Relaxed structures: In4Al2N3As3

In In4Al2N3As3, every N atom was replaced by P or Sb. Each began in the structure of In4Al2N3As3, and the atoms and the lattice relaxed within its symmetry.

In4Al2N3As3 (P3m1), unstable to distortion according to a learned potential, relaxed in LDA (Quantum ESPRESSO):
{"group": "P3m1", "cell": {"a": 3.713, "c": 19.012}, "sites": [["Al", "1a", 0, 0, 0.1423], ["Al", "1c", "2/3", "1/3", 0.6714], ["As", "1a", 0, 0, 0.2714], ["As", "1a", 0, 0, 0.6213], ["As", "1c", "2/3", "1/3", 0.7993], ["In", "1a", 0, 0, 0.4833], ["In", "1a", 0, 0, 0.8677], ["In", "1c", "2/3", "1/3", 0.009], ["In", "1c", "2/3", "1/3", 0.3401], ["N", "1a", 0, 0, 0.9799], ["N", "1c", "2/3", "1/3", 0.1225], ["N", "1c", "2/3", "1/3", 0.4519]]}

In4Al2N3As3 (P3m1), unstable to distortion according to a learned potential, relaxed in mBEEF (VASP):
{"group": "P3m1", "cell": {"a": 3.782, "c": 19.085}, "sites": [["Al", "1a", 0, 0, 0.1443], ["Al", "1c", "2/3", "1/3", 0.671], ["As", "1a", 0, 0, 0.2725], ["As", "1a", 0, 0, 0.623], ["As", "1c", "2/3", "1/3", 0.7994], ["In", "1a", 0, 0, 0.4831], ["In", "1a", 0, 0, 0.8653], ["In", "1c", "2/3", "1/3", 0.0094], ["In", "1c", "2/3", "1/3", 0.3383], ["N", "1a", 0, 0, 0.979], ["N", "1c", "2/3", "1/3", 0.1234], ["N", "1c", "2/3", "1/3", 0.4513]]}

In4Al2P3As3 (P3m1), relaxed in r2SCAN (VASP):
{"group": "P3m1", "cell": {"a": 4.129, "c": 20.448}, "sites": [["Al", "1a", 0, 0, 0.1638], ["Al", "1c", "2/3", "1/3", 0.6678], ["As", "1a", 0, 0, 0.2839], ["As", "1a", 0, 0, 0.6306], ["As", "1c", "2/3", "1/3", 0.7879], ["In", "1a", 0, 0, 0.5009], ["In", "1a", 0, 0, 0.8369], ["In", "1c", "2/3", "1/3", 0.005], ["In", "1c", "2/3", "1/3", 0.3329], ["P", "1a", 0, 0, 0.9616], ["P", "1c", "2/3", "1/3", 0.1308], ["P", "1c", "2/3", "1/3", 0.4577]]}

In4Al2P3As3 (P3m1), relaxed in PBEsol (VASP):
{"group": "P3m1", "cell": {"a": 4.12, "c": 20.377}, "sites": [["Al", "1a", 0, 0, 0.1633], ["Al", "1c", "2/3", "1/3", 0.6676], ["As", "1a", 0, 0, 0.284], ["As", "1a", 0, 0, 0.6303], ["As", "1c", "2/3", "1/3", 0.7883], ["In", "1a", 0, 0, 0.5006], ["In", "1a", 0, 0, 0.8374], ["In", "1c", "2/3", "1/3", 0.0051], ["In", "1c", "2/3", "1/3", 0.3331], ["P", "1a", 0, 0, 0.962], ["P", "1c", "2/3", "1/3", 0.1308], ["P", "1c", "2/3", "1/3", 0.4577]]}

In4Al2Sb3As3 (P3m1), relaxed in r2SCAN (VASP):
{"group": "P3m1", "cell": {"a": 4.369, "c": 21.653}, "sites": [["Al", "1a", 0, 0, 0.1755], ["Al", "1c", "2/3", "1/3", 0.6666], ["As", "1a", 0, 0, 0.2896], ["As", "1a", 0, 0, 0.635], ["As", "1c", "2/3", "1/3", 0.7806], ["In", "1a", 0, 0, 0.5124], ["In", "1a", 0, 0, 0.8209], ["In", "1c", "2/3", "1/3", 0.0034], ["In", "1c", "2/3", "1/3", 0.3299], ["Sb", "1a", 0, 0, 0.9517], ["Sb", "1c", "2/3", "1/3", 0.1339], ["Sb", "1c", "2/3", "1/3", 0.4606]]}

In4Al2Sb3As3 (P3m1), relaxed in PBEsol (VASP):
{"group": "P3m1", "cell": {"a": 4.356, "c": 21.552}, "sites": [["Al", "1a", 0, 0, 0.1752], ["Al", "1c", "2/3", "1/3", 0.666], ["As", "1a", 0, 0, 0.29], ["As", "1a", 0, 0, 0.6352], ["As", "1c", "2/3", "1/3", 0.7809], ["In", "1a", 0, 0, 0.5126], ["In", "1a", 0, 0, 0.8208], ["In", "1c", "2/3", "1/3", 0.0033], ["In", "1c", "2/3", "1/3", 0.3301], ["Sb", "1a", 0, 0, 0.9516], ["Sb", "1c", "2/3", "1/3", 0.1336], ["Sb", "1c", "2/3", "1/3", 0.4607]]}

In4Al2Sb3As3 (P3m1), relaxed in LDA (Quantum ESPRESSO):
{"group": "P3m1", "cell": {"a": 4.31, "c": 21.332}, "sites": [["Al", "1a", 0, 0, 0.175], ["Al", "1c", "2/3", "1/3", 0.666], ["As", "1a", 0, 0, 0.29], ["As", "1a", 0, 0, 0.6351], ["As", "1c", "2/3", "1/3", 0.7811], ["In", "1a", 0, 0, 0.5125], ["In", "1a", 0, 0, 0.821], ["In", "1c", "2/3", "1/3", 0.0033], ["In", "1c", "2/3", "1/3", 0.3302], ["Sb", "1a", 0, 0, 0.9516], ["Sb", "1c", "2/3", "1/3", 0.1335], ["Sb", "1c", "2/3", "1/3", 0.4606]]}

In4Al2Sb3As3 (P3m1), relaxed in mBEEF (VASP):
{"group": "P3m1", "cell": {"a": 4.368, "c": 21.616}, "sites": [["Al", "1a", 0, 0, 0.1753], ["Al", "1c", "2/3", "1/3", 0.6666], ["As", "1a", 0, 0, 0.2897], ["As", "1a", 0, 0, 0.6347], ["As", "1c", "2/3", "1/3", 0.7807], ["In", "1a", 0, 0, 0.5119], ["In", "1a", 0, 0, 0.821], ["In", "1c", "2/3", "1/3", 0.003], ["In", "1c", "2/3", "1/3", 0.3304], ["Sb", "1a", 0, 0, 0.952], ["Sb", "1c", "2/3", "1/3", 0.1337], ["Sb", "1c", "2/3", "1/3", 0.461]]}
